Relaxed structures from a DFT study of interstitial H in ZrO2 (P21/c)

They can include metastable forms and reference structures, such as a clean host or a free molecule. Learned potentials proposed many of the starting structures, and made any amorphous part.

A periodic cell (HO48Zr24, charge +1), relaxed in HSE06:
73
Lattice="6.0144 -5.2253 -5.2696 6.0144 5.2253 -5.2696 3.4302 0 10.5104" pbc="T T T"
O 8.55 0.847 -7.073
Zr 10.285 -0.235 -6.792
Zr 7.396 -2.836 -6.359
Zr 7.372 2.371 -6.361
O 9.114 -1.763 -6.074
O 10.952 1.258 -5.393
O 6.289 -1.288 -5.136
O 11.423 -1.278 -5.142
O 6.264 3.941 -5.143
O 8.127 -3.502 -4.453
O 8.123 1.733 -4.461
Zr 9.853 -2.4 -4.152
Zr 9.863 2.802 -4.17
Zr 6.957 0.205 -3.726
Zr 12.093 0.207 -3.737
O 8.668 -0.889 -3.436
O 5.385 -3.92 -2.753
O 10.525 1.333 -2.761
O 5.348 1.312 -2.746
O 5.778 -1.373 -2.511
O 10.991 -1.36 -2.511
O 5.84 3.855 -2.51
O 7.7 -4.365 -1.825
O 2.519 0.842 -1.826
O 7.689 0.864 -1.827
O 12.834 0.853 -1.804
Zr 4.28 -0.202 -1.457
Zr 9.429 -0.225 -1.531
Zr 14.548 -0.245 -1.533
Zr 6.509 -2.85 -1.103
Zr 6.514 2.384 -1.098
O 3.099 -1.758 -0.867
O 8.22 -1.734 -0.812
O 8.238 3.469 -0.815
O 4.937 1.257 -0.102
O 10.113 1.265 -0.121
O 5.399 -1.272 0.133
O 10.555 -1.276 0.114
O 7.251 -3.492 0.81
O 7.258 1.728 0.808
O 12.417 1.791 0.85
Zr 8.961 -2.37 1.089
Zr 8.979 2.808 1.091
Zr 0.95 0.187 1.542
Zr 11.235 0.212 1.525
Zr 6.076 0.212 1.55
O 2.668 -0.895 1.815
O 7.801 -0.872 1.821
O 12.959 -0.883 1.801
O 7.812 4.341 1.828
O 9.616 -3.869 2.516
O 4.508 1.333 2.528
O 9.666 1.341 2.509
O 10.136 -1.35 2.736
O 10.139 3.884 2.735
O 4.979 -1.36 2.761
O 6.838 0.867 3.444
Zr 3.403 -0.236 3.73
Zr 8.573 -0.236 3.717
Zr 5.659 -2.828 4.165
Zr 5.646 2.373 4.167
O 7.404 -1.769 4.437
O 7.364 3.469 4.464
O 9.235 -3.971 5.142
O 9.219 1.24 5.148
O 4.054 1.272 5.162
O 4.532 -1.257 5.387
O 6.419 1.663 6.073
Zr 8.204 -2.494 6.313
Zr 8.132 2.836 6.362
H 7.368 0.083 6.495
Zr 5.051 0.251 6.793
O 7.02 -0.723 6.929

A periodic cell (HO48Zr24, charge -1), relaxed in HSE06:
73
Lattice="6.0144 -5.2253 -5.2696 6.0144 5.2253 -5.2696 3.4302 0 10.5104" pbc="T T T"
O 8.559 0.915 -7.098
Zr 10.268 -0.237 -6.807
Zr 7.355 -2.853 -6.384
Zr 7.355 2.403 -6.347
O 9.079 -1.735 -6.082
O 10.915 1.246 -5.405
O 6.256 -1.281 -5.166
O 11.407 -1.286 -5.152
O 6.196 3.943 -5.122
O 8.141 -3.527 -4.492
O 8.144 1.713 -4.493
Zr 9.845 -2.405 -4.184
Zr 9.82 2.839 -4.157
Zr 4.689 -2.404 -4.062
Zr 6.94 0.211 -3.768
Zr 12.075 0.222 -3.757
O 8.706 -0.871 -3.474
O 5.436 -3.99 -2.811
O 5.37 1.327 -2.774
O 10.528 1.349 -2.768
O 6.071 -1.264 -2.586
O 10.986 -1.351 -2.52
O 5.808 3.842 -2.5
H 4.324 -2.31 -1.985
O 2.538 0.891 -1.87
O 7.736 0.93 -1.869
O 7.7 -4.32 -1.842
O 12.841 0.889 -1.847
Zr 4.241 -0.368 -1.595
Zr 9.4 -0.23 -1.553
Zr 14.549 -0.223 -1.541
Zr 6.415 -2.819 -1.163
Zr 6.483 2.349 -1.115
O 8.194 -1.711 -0.815
O 8.193 3.504 -0.767
O 2.841 -1.52 -0.61
O 4.944 1.219 -0.142
O 10.091 1.268 -0.136
O 5.369 -1.312 0.11
O 10.529 -1.267 0.105
O 7.231 -3.505 0.764
O 7.261 1.697 0.795
O 12.411 1.731 0.81
Zr 8.942 -2.392 1.062
Zr 8.965 2.829 1.098
Zr 0.951 0.191 1.509
Zr 6.05 0.21 1.519
Zr 11.204 0.224 1.518
O 7.76 -0.911 1.834
O 12.917 -0.897 1.817
O 7.774 4.333 1.828
O 2.607 -0.949 1.934
O 9.628 -3.878 2.48
O 4.495 1.336 2.495
O 9.642 1.333 2.49
O 10.105 -1.345 2.729
O 10.103 3.884 2.742
O 4.96 -1.34 2.759
O 6.821 0.882 3.42
Zr 8.535 -0.247 3.731
Zr 3.364 -0.228 3.759
Zr 5.633 2.39 4.143
Zr 5.649 -2.829 4.167
O 7.339 3.499 4.446
O 7.355 -1.739 4.473
O 9.234 -3.963 5.107
O 4.059 1.275 5.134
O 9.219 1.268 5.117
O 4.523 -1.271 5.392
O 6.372 1.75 6.039
Zr 8.101 2.822 6.367
Zr 5.192 0.245 6.777
O 6.964 -0.79 6.988

A periodic cell (HO48Zr24, net moment 1 μB), relaxed in HSE06:
73
Lattice="6.0144 -5.2253 -5.2696 6.0144 5.2253 -5.2696 3.4302 0 10.5104" pbc="T T T"
O 8.549 0.84 -7.065
Zr 10.284 -0.235 -6.788
Zr 7.375 -2.84 -6.367
Zr 7.366 2.375 -6.372
O 9.115 -1.771 -6.082
O 10.951 1.257 -5.386
O 6.286 -1.288 -5.134
O 11.42 -1.28 -5.14
O 6.279 3.944 -5.144
O 8.125 1.738 -4.458
O 8.128 -3.503 -4.45
Zr 9.854 -2.408 -4.156
Zr 9.864 2.806 -4.173
Zr 6.958 0.21 -3.728
Zr 12.096 0.21 -3.725
O 8.667 -0.889 -3.443
O 10.509 1.339 -2.761
O 5.384 -3.913 -2.734
O 5.357 1.319 -2.746
O 5.781 -1.373 -2.511
O 10.981 -1.368 -2.515
O 5.843 3.86 -2.504
O 7.702 -4.367 -1.823
O 2.506 0.838 -1.807
O 12.788 0.822 -1.778
O 7.689 0.86 -1.825
Zr 4.283 -0.196 -1.473
Zr 9.432 -0.234 -1.526
Zr 14.567 -0.24 -1.538
Zr 6.522 -2.85 -1.088
Zr 6.518 2.387 -1.099
O 3.106 -1.761 -0.879
O 8.231 -1.737 -0.812
O 8.229 3.47 -0.821
O 4.94 1.254 -0.111
O 10.106 1.257 -0.118
O 5.405 -1.274 0.125
O 10.582 -1.279 0.107
O 7.253 -3.501 0.814
O 7.259 1.733 0.81
O 12.4 1.812 0.872
Zr 9.023 -2.411 1.103
Zr 8.993 2.821 1.092
Zr 0.945 0.189 1.549
Zr 6.1 0.2 1.542
Zr 11.237 0.205 1.524
O 2.673 -0.894 1.81
O 7.827 -0.877 1.813
O 12.977 -0.861 1.792
O 7.808 4.344 1.819
O 4.524 1.324 2.512
O 9.667 1.333 2.503
O 9.47 -3.874 2.611
O 4.992 -1.364 2.749
O 10.156 -1.332 2.742
O 10.127 3.852 2.735
O 6.841 0.844 3.44
Zr 3.418 -0.239 3.734
Zr 8.578 -0.245 3.709
Zr 5.65 -2.825 4.172
Zr 5.659 2.367 4.167
O 7.408 -1.783 4.437
O 7.373 3.454 4.446
O 9.238 1.238 5.136
O 4.033 1.274 5.122
O 9.226 -3.971 5.185
O 4.52 -1.262 5.367
O 6.461 1.681 6.043
Zr 8.194 -2.488 6.327
Zr 8.126 2.83 6.343
H 7.345 0.095 6.433
Zr 5.03 0.31 6.833
O 7.026 -0.697 6.913

A periodic cell (HO48Zr24, charge +1), relaxed in DD-RSH-CAM:
73
Lattice="6.0144 -5.2253 -5.2696 6.0144 5.2253 -5.2696 3.4302 0 10.5104" pbc="T T T"
O 8.571 0.878 -7.103
Zr 10.279 -0.236 -6.79
Zr 7.405 -2.84 -6.365
Zr 7.381 2.375 -6.367
O 9.093 -1.731 -6.041
O 10.97 1.262 -5.408
O 6.275 -1.295 -5.121
O 11.404 -1.28 -5.128
O 6.243 3.936 -5.126
O 8.148 -3.533 -4.485
O 8.145 1.704 -4.493
Zr 9.859 2.808 -4.171
Zr 9.848 -2.395 -4.147
Zr 6.96 0.214 -3.727
Zr 12.098 0.209 -3.74
O 8.645 -0.918 -3.405
O 5.407 -3.93 -2.768
O 5.366 1.308 -2.758
O 10.542 1.333 -2.778
O 5.764 -1.375 -2.498
O 10.972 -1.356 -2.495
O 5.82 3.854 -2.498
O 7.72 -4.336 -1.855
O 2.537 0.871 -1.855
O 7.712 0.897 -1.858
O 12.853 0.883 -1.837
Zr 4.281 -0.202 -1.459
Zr 9.425 -0.227 -1.528
Zr 14.541 -0.249 -1.531
Zr 6.513 -2.851 -1.108
Zr 6.523 2.382 -1.1
O 3.082 -1.724 -0.838
O 8.2 -1.703 -0.782
O 8.216 3.501 -0.784
O 4.954 1.262 -0.118
O 10.127 1.268 -0.135
O 5.383 -1.27 0.148
O 10.535 -1.277 0.13
O 7.268 -3.52 0.779
O 7.28 1.699 0.778
O 12.439 1.755 0.814
Zr 8.954 -2.365 1.092
Zr 8.976 2.815 1.094
Zr 0.958 0.187 1.539
Zr 6.081 0.218 1.548
Zr 11.242 0.216 1.523
O 2.649 -0.927 1.848
O 12.939 -0.919 1.834
O 7.781 -0.899 1.853
O 7.79 4.311 1.859
O 9.626 -3.867 2.504
O 4.524 1.331 2.517
O 9.684 1.341 2.494
O 10.121 3.894 2.749
O 4.965 -1.357 2.778
O 10.119 -1.342 2.752
O 6.857 0.898 3.412
Zr 3.398 -0.24 3.732
Zr 8.569 -0.232 3.72
Zr 5.665 -2.832 4.165
Zr 5.652 2.372 4.167
O 7.392 -1.74 4.467
O 7.343 3.498 4.495
O 9.248 -3.962 5.131
O 9.247 1.245 5.128
O 4.07 1.275 5.15
O 4.513 -1.258 5.401
O 6.433 1.629 6.043
Zr 8.202 -2.499 6.318
Zr 8.121 2.824 6.364
H 7.353 0.031 6.5
Zr 5.048 0.257 6.792
O 7.006 -0.741 6.949

A periodic cell (HO48Zr24, charge -1), relaxed in DD-RSH-CAM:
73
Lattice="6.0144 -5.2253 -5.2696 6.0144 5.2253 -5.2696 3.4302 0 10.5104" pbc="T T T"
O 8.567 0.928 -7.124
Zr 10.26 -0.242 -6.801
Zr 7.359 -2.854 -6.385
Zr 7.36 2.395 -6.349
O 9.059 -1.71 -6.051
O 10.939 1.239 -5.417
O 6.235 -1.284 -5.15
O 11.389 -1.291 -5.134
O 6.186 3.94 -5.108
O 8.157 -3.548 -4.517
O 8.164 1.684 -4.523
Zr 9.838 -2.4 -4.18
Zr 9.812 2.838 -4.153
Zr 4.679 -2.399 -4.067
Zr 6.938 0.21 -3.765
Zr 12.082 0.225 -3.76
O 8.684 -0.898 -3.44
O 5.45 -3.979 -2.822
O 5.389 1.333 -2.789
O 10.545 1.346 -2.783
O 6.044 -1.249 -2.569
O 10.969 -1.347 -2.502
O 5.787 3.848 -2.484
H 4.321 -2.326 -1.971
O 7.721 -4.293 -1.875
O 2.544 0.913 -1.892
O 12.861 0.916 -1.876
O 7.751 0.953 -1.895
Zr 4.229 -0.363 -1.587
Zr 9.396 -0.23 -1.548
Zr 14.545 -0.227 -1.54
Zr 6.425 -2.822 -1.161
Zr 6.488 2.348 -1.119
O 8.176 -1.683 -0.787
O 8.175 3.531 -0.741
O 2.839 -1.514 -0.598
O 4.967 1.222 -0.151
O 10.111 1.272 -0.15
O 5.35 -1.319 0.119
O 10.51 -1.269 0.119
O 7.252 -3.533 0.736
O 7.283 1.669 0.764
O 12.428 1.704 0.782
Zr 8.937 -2.388 1.064
Zr 8.96 2.834 1.099
Zr 0.959 0.197 1.504
Zr 6.058 0.214 1.515
Zr 11.209 0.225 1.516
O 12.902 -0.92 1.844
O 7.742 -0.937 1.861
O 7.757 4.305 1.858
O 2.588 -0.975 1.954
O 9.644 -3.879 2.464
O 4.516 1.336 2.479
O 9.659 1.333 2.473
O 10.087 -1.343 2.743
O 4.942 -1.336 2.77
O 10.089 3.884 2.757
O 6.841 0.91 3.389
Zr 8.531 -0.251 3.734
Zr 3.359 -0.231 3.757
Zr 5.642 2.389 4.14
Zr 5.656 -2.83 4.161
O 7.334 -1.71 4.497
O 7.322 3.528 4.476
O 9.254 -3.967 5.09
O 4.076 1.279 5.117
O 9.238 1.269 5.102
O 4.504 -1.271 5.404
O 6.391 1.724 6.011
Zr 8.097 2.825 6.37
Zr 5.197 0.252 6.774
O 6.946 -0.811 7.016

A periodic cell (HO48Zr24, net moment 1 μB), relaxed in DD-RSH-CAM:
73
Lattice="6.0144 -5.2253 -5.2696 6.0144 5.2253 -5.2696 3.4302 0 10.5104" pbc="T T T"
O 8.57 0.873 -7.097
Zr 10.279 -0.237 -6.788
Zr 7.384 -2.839 -6.368
Zr 7.374 2.377 -6.376
O 9.093 -1.734 -6.049
O 10.969 1.26 -5.403
O 6.27 -1.291 -5.119
O 11.402 -1.281 -5.126
O 6.259 3.944 -5.129
O 8.149 -3.533 -4.478
O 8.146 1.71 -4.49
Zr 9.848 -2.403 -4.152
Zr 9.86 2.81 -4.175
Zr 6.965 0.218 -3.732
Zr 12.098 0.214 -3.727
O 8.644 -0.917 -3.413
O 5.373 1.314 -2.761
O 10.523 1.339 -2.778
O 5.405 -3.919 -2.747
O 5.77 -1.372 -2.497
O 10.962 -1.364 -2.502
O 5.826 3.861 -2.492
O 7.724 -4.339 -1.85
O 7.71 0.891 -1.856
O 2.523 0.872 -1.833
O 12.805 0.852 -1.809
Zr 4.28 -0.2 -1.472
Zr 9.426 -0.238 -1.523
Zr 14.553 -0.239 -1.532
Zr 6.53 -2.852 -1.089
Zr 6.525 2.385 -1.103
O 3.086 -1.728 -0.851
O 8.214 -1.709 -0.783
O 8.205 3.504 -0.79
O 4.955 1.257 -0.13
O 10.121 1.26 -0.132
O 5.388 -1.272 0.139
O 10.565 -1.279 0.121
O 7.273 -3.535 0.784
O 7.281 1.702 0.775
O 12.425 1.774 0.835
Zr 9.018 -2.41 1.105
Zr 8.987 2.827 1.095
Zr 6.109 0.204 1.539
Zr 11.243 0.211 1.521
Zr 0.953 0.193 1.55
O 2.653 -0.926 1.84
O 7.808 -0.905 1.846
O 12.953 -0.9 1.825
O 7.783 4.313 1.851
O 4.541 1.321 2.498
O 9.684 1.333 2.49
O 9.475 -3.894 2.607
O 4.977 -1.361 2.764
O 10.141 -1.326 2.755
O 10.1 3.862 2.753
O 6.863 0.882 3.404
Zr 3.412 -0.244 3.733
Zr 8.57 -0.246 3.711
Zr 5.655 -2.828 4.172
Zr 5.666 2.369 4.16
O 7.393 -1.755 4.467
O 7.348 3.488 4.479
O 9.261 1.243 5.118
O 4.053 1.276 5.112
O 9.243 -3.962 5.177
O 4.495 -1.264 5.376
O 6.49 1.641 6.002
Zr 8.194 -2.492 6.329
Zr 8.119 2.829 6.344
H 7.332 0.054 6.455
Zr 5.041 0.314 6.833
O 7.019 -0.715 6.938
